Crystal record: HfNiZn2 (F-43m)

This crystal was derived from HfPdZn2 (F-43m) by replacing Pd by Ni.

We optimised the atoms and lattice with plane-wave r2SCAN in our DFT code, keeping the symmetry. For comparison we relaxed it with the hybrid HSE06 (our DFT code) and PBEsol (VASP).

Computing times, on virtual CPUs of a shared AMD EPYC server
Method | k-points | One run
r2SCAN (our DFT code) | 10×10×10 | 32 s on 1 CPU
PBEsol (VASP) | 10×10×10 | not given
TM (VASP) | 10×10×10 | not given
r2SCAN (our DFT code, second run) | 10×10×10 | 21 s on 1 CPU
HSE06 (our DFT code) | 8×8×8 | 53 s on 4 CPUs
RPA@r2SCAN (VASP) | n/a | not given
PBEsol+DMFT (w2dynamics) | 18×18×18 | not given
One run is the wall time to compute the 4-atom cell from scratch, at fixed geometry with those k-points, plus any analysis of its bands, orbitals and charges, which differs between methods. The RPA's time for a cell covers about twenty starts of its program, on the primitive cell and several k-meshes, which count as one run. DMFT's k-points and times are for primitive cells, which can have fewer atoms, and one run covers its bands and all the iterations of its loop.

The properties listed below are for a state with no moment on Ni. HSE06 tends to make a metal's bands too wide and its moments too large, so a GGA is often nearer to measurement. The density of states is a broadened average over interpolated bands, and can be 20% or more from the value at the Fermi level itself.

The crystal is cubic (F-43m). Its primitive cell in JSON:
{"lattice_angstrom": [[0.0, 3.0661, 3.0661], [3.0661, 0.0, 3.0661], [3.0661, 3.0661, 0.0]], "species": ["Zn", "Zn", "Ni", "Hf"], "fractional": [[0.5, 0.5, 0.5], [0.25, 0.25, 0.25], [0.75, 0.75, 0.75], [0.0, 0.0, 0.0]]}

Property | Method and value
Formation energy (eV/atom) | r2SCAN gives −0.292, HSE06 gives −0.270, PBEsol gives −0.306
Volume per atom (Å³) | r2SCAN gives 14.41, HSE06 gives 14.73, PBEsol gives 14.19
Bulk modulus (GPa) | HSE06 gives 132, PBEsol gives 145
Density of states at E_F (states/eV per atom) | r2SCAN gives 0.40, HSE06 gives 0.31, PBEsol gives 0.43
Shear modulus (GPa) | HSE06 gives 44, PBEsol gives 42
Debye temperature from elasticity (K) | HSE06 gives 282, PBEsol gives 274

It has no band gap in r2SCAN, and the states at the Fermi level are mainly Hf d and Ni d. It has none in HSE06 either. Dynamical mean-field theory (PBEsol+DMFT in w2dynamics; U = 8.5 eV and J = 0.93 eV on Ni d) describes the paramagnet at 600 K. Such results depend on U and J. The paramagnet is a Fermi liquid. It has a mass enhancement of 1.1 and no large unscreened d moment.

At 0 K, r2SCAN finds no imaginary vibration at the zone centre, though the machine-learned potential MACE-MPA-0 finds it unstable, with imaginary vibration in a supercell of 32 atoms (down to 45i cm⁻¹). The RPA's numerical error is about 5 meV per atom in a crystal with a clear gap and 15 in one without, or at times three times that, so it doesn't resolve smaller differences. Its formation energies count from magnetic elements whose own energies can be 0.1 to 0.2 eV per atom off. In RPA@r2SCAN (VASP), at the r2SCAN geometry, this crystal's formation energy from the elements is −0.255 eV/atom.